Relaxed structures: Hf2TiSSe5

In Hf2TiSSe5, one S atom in 4 was replaced by Cl, As or Br. All runs used one cell of 36 atoms, in which the atoms and the lattice relaxed.

Hf2TiSSe5 (P3m1), relaxed in r2SCAN+D3(BJ):
{"group": "P3m1", "cell": {"a": 3.668, "c": 18.284}, "sites": [["Hf", "1b", "1/3", "2/3", 0.0088], ["Hf", "1b", "1/3", "2/3", 0.6645], ["S", "1a", 0, 0, 0.0851], ["Se", "1a", 0, 0, 0.4109], ["Se", "1a", 0, 0, 0.7515], ["Se", "1c", "2/3", "1/3", 0.2505], ["Se", "1c", "2/3", "1/3", 0.5773], ["Se", "1c", "2/3", "1/3", 0.9206], ["Ti", "1b", "1/3", "2/3", 0.3307]]}

Hf2TiSSe5 (P3m1), relaxed in rVV10:
{"group": "P3m1", "cell": {"a": 3.708, "c": 18.311}, "sites": [["Hf", "1b", "1/3", "2/3", 0.3351], ["Hf", "1b", "1/3", "2/3", 0.991], ["S", "1a", 0, 0, 0.914], ["Se", "1a", 0, 0, 0.2464], ["Se", "1a", 0, 0, 0.5876], ["Se", "1c", "2/3", "1/3", 0.0811], ["Se", "1c", "2/3", "1/3", 0.4239], ["Se", "1c", "2/3", "1/3", 0.7513], ["Ti", "1b", "1/3", "2/3", 0.6695]]}

Cl substituting for S in Hf2TiSSe5 (P3m1), 1 in 4, relaxed in r2SCAN+D3(BJ):
{"group": "P3m1", "cell": {"a": 7.322, "c": 18.316}, "sites": [["Cl", "1a", 0, 0, 0.9111], ["Hf", "1c", "2/3", "1/3", 0.3357], ["Hf", "1c", "2/3", "1/3", 0.9915], ["Hf", "3d", 0.1666, 0.3332, 0.3356], ["Hf", "3d", 0.1723, 0.3446, 0.9938], ["S", "3d", 0.002, 0.501, 0.9151], ["Se", "1a", 0, 0, 0.2483], ["Se", "1a", 0, 0, 0.5885], ["Se", "1b", "1/3", "2/3", 0.0835], ["Se", "1b", "1/3", "2/3", 0.4224], ["Se", "1b", "1/3", "2/3", 0.7491], ["Se", "3d", 0.3303, 0.1652, 0.079], ["Se", "3d", 0.3333, 0.1667, 0.4225], ["Se", "3d", 0.3335, 0.1667, 0.7492], ["Se", "3d", 0.5001, 0.0002, 0.5885], ["Se", "3d", 0.5001, 0.0002, 0.2482], ["Ti", "1c", "2/3", "1/3", 0.6687], ["Ti", "3d", 0.1668, 0.3336, 0.6686]]}

Cl substituting for S in Hf2TiSSe5 (P3m1), 1 in 4, relaxed in rVV10:
{"group": "P3m1", "cell": {"a": 7.405, "c": 18.353}, "sites": [["Cl", "1a", 0, 0, 0.91], ["Hf", "1c", "2/3", "1/3", 0.3353], ["Hf", "1c", "2/3", "1/3", 0.9913], ["Hf", "3d", 0.1666, 0.3332, 0.3352], ["Hf", "3d", 0.1725, 0.3449, 0.9938], ["S", "3d", 0.002, 0.501, 0.9142], ["Se", "1a", 0, 0, 0.2464], ["Se", "1a", 0, 0, 0.5872], ["Se", "1b", "1/3", "2/3", 0.0852], ["Se", "1b", "1/3", "2/3", 0.4236], ["Se", "1b", "1/3", "2/3", 0.7508], ["Se", "3d", 0.3303, 0.1652, 0.0805], ["Se", "3d", 0.3333, 0.1667, 0.4237], ["Se", "3d", 0.3336, 0.1668, 0.7508], ["Se", "3d", 0.5001, 0.0002, 0.5872], ["Se", "3d", 0.5001, 0.0003, 0.2463], ["Ti", "1c", "2/3", "1/3", 0.6689], ["Ti", "3d", 0.1668, 0.3336, 0.6688]]}

As substituting for S in Hf2TiSSe5 (P3m1), 1 in 4, relaxed in r2SCAN+D3(BJ):
{"group": "P3m1", "cell": {"a": 7.334, "c": 18.14}, "sites": [["As", "1a", 0, 0, 0.9029], ["Hf", "1c", "2/3", "1/3", 0.3355], ["Hf", "1c", "2/3", "1/3", 0.9905], ["Hf", "3d", 0.1661, 0.3322, 0.9906], ["Hf", "3d", 0.1667, 0.3333, 0.3356], ["S", "3d", 0.5007, 0.0014, 0.914], ["Se", "1a", 0, 0, 0.2481], ["Se", "1a", 0, 0, 0.589], ["Se", "1b", "1/3", "2/3", 0.0802], ["Se", "1b", "1/3", "2/3", 0.4237], ["Se", "1b", "1/3", "2/3", 0.7506], ["Se", "3d", 0.0002, 0.5001, 0.248], ["Se", "3d", 0.3308, 0.1654, 0.7511], ["Se", "3d", 0.3336, 0.1668, 0.4236], ["Se", "3d", 0.3337, 0.1669, 0.0804], ["Se", "3d", 0.5007, 0.0015, 0.5895], ["Ti", "1c", "2/3", "1/3", 0.6722], ["Ti", "3d", 0.1671, 0.3342, 0.6696]]}

As substituting for S in Hf2TiSSe5 (P3m1), 1 in 4, relaxed in rVV10:
{"group": "P3m1", "cell": {"a": 7.418, "c": 18.22}, "sites": [["As", "1a", 0, 0, 0.9018], ["Hf", "1c", "2/3", "1/3", 0.3351], ["Hf", "1c", "2/3", "1/3", 0.9905], ["Hf", "3d", 0.166, 0.332, 0.991], ["Hf", "3d", 0.1667, 0.3333, 0.3353], ["S", "3d", 0.5006, 0.0013, 0.9139], ["Se", "1a", 0, 0, 0.2464], ["Se", "1a", 0, 0, 0.5875], ["Se", "1b", "1/3", "2/3", 0.0821], ["Se", "1b", "1/3", "2/3", 0.4248], ["Se", "1b", "1/3", "2/3", 0.7517], ["Se", "3d", 0.0002, 0.5001, 0.2463], ["Se", "3d", 0.3304, 0.1652, 0.752], ["Se", "3d", 0.3336, 0.1668, 0.4246], ["Se", "3d", 0.3338, 0.1669, 0.0823], ["Se", "3d", 0.5009, 0.0017, 0.5879], ["Ti", "1c", "2/3", "1/3", 0.6729], ["Ti", "3d", 0.1675, 0.335, 0.6691]]}

Br substituting for S in Hf2TiSSe5 (P3m1), 1 in 4, relaxed in r2SCAN+D3(BJ):
{"group": "P3m1", "cell": {"a": 7.333, "c": 18.394}, "sites": [["Br", "1a", 0, 0, 0.9037], ["Hf", "1c", "2/3", "1/3", 0.336], ["Hf", "1c", "2/3", "1/3", 0.9932], ["Hf", "3d", 0.1666, 0.3332, 0.3358], ["Hf", "3d", 0.173, 0.346, 0.996], ["S", "3d", 0.0022, 0.5011, 0.9175], ["Se", "1a", 0, 0, 0.249], ["Se", "1a", 0, 0, 0.5878], ["Se", "1b", "1/3", "2/3", 0.0857], ["Se", "1b", "1/3", "2/3", 0.4221], ["Se", "1b", "1/3", "2/3", 0.7477], ["Se", "3d", 0.0005, 0.5003, 0.5875], ["Se", "3d", 0.3303, 0.1651, 0.0802], ["Se", "3d", 0.3333, 0.1666, 0.4222], ["Se", "3d", 0.3349, 0.1674, 0.7472], ["Se", "3d", 0.5001, 0.0003, 0.249], ["Ti", "1c", "2/3", "1/3", 0.6664], ["Ti", "3d", 0.1668, 0.3336, 0.6674]]}

Br substituting for S in Hf2TiSSe5 (P3m1), 1 in 4, relaxed in rVV10:
{"group": "P3m1", "cell": {"a": 7.416, "c": 18.432}, "sites": [["Br", "1a", 0, 0, 0.9023], ["Hf", "1c", "2/3", "1/3", 0.3357], ["Hf", "1c", "2/3", "1/3", 0.9928], ["Hf", "3d", 0.1666, 0.3332, 0.3354], ["Hf", "3d", 0.1732, 0.3465, 0.996], ["S", "3d", 0.0021, 0.5011, 0.9166], ["Se", "1a", 0, 0, 0.2471], ["Se", "1a", 0, 0, 0.5866], ["Se", "1b", "1/3", "2/3", 0.0874], ["Se", "1b", "1/3", "2/3", 0.4233], ["Se", "1b", "1/3", "2/3", 0.7495], ["Se", "3d", 0.0007, 0.5004, 0.5861], ["Se", "3d", 0.3303, 0.1652, 0.0817], ["Se", "3d", 0.3333, 0.1666, 0.4235], ["Se", "3d", 0.3353, 0.1676, 0.7488], ["Se", "3d", 0.5002, 0.0004, 0.2471], ["Ti", "1c", "2/3", "1/3", 0.6664], ["Ti", "3d", 0.1668, 0.3336, 0.6677]]}
